Relaxed structures: InGa2Al3N6

In InGa2Al3N6, every N atom was replaced by P or As. Each began in the structure of InGa2Al3N6, and the atoms and the lattice relaxed within its symmetry.

InGa2Al3As6 (P31m), relaxed in r2SCAN:
{"group": "P31m", "cell": {"a": 7.016, "c": 6.662}, "sites": [["Al", "3c", 0, 0.3382, 0.4983], ["As", "1a", 0, 0, 0.6001], ["As", "2b", "1/3", "2/3", 0.6258], ["As", "3c", 0, 0.3521, 0.1283], ["Ga", "2b", "1/3", "2/3", 0.9963], ["In", "1a", 0, 0, 0.9958]]}
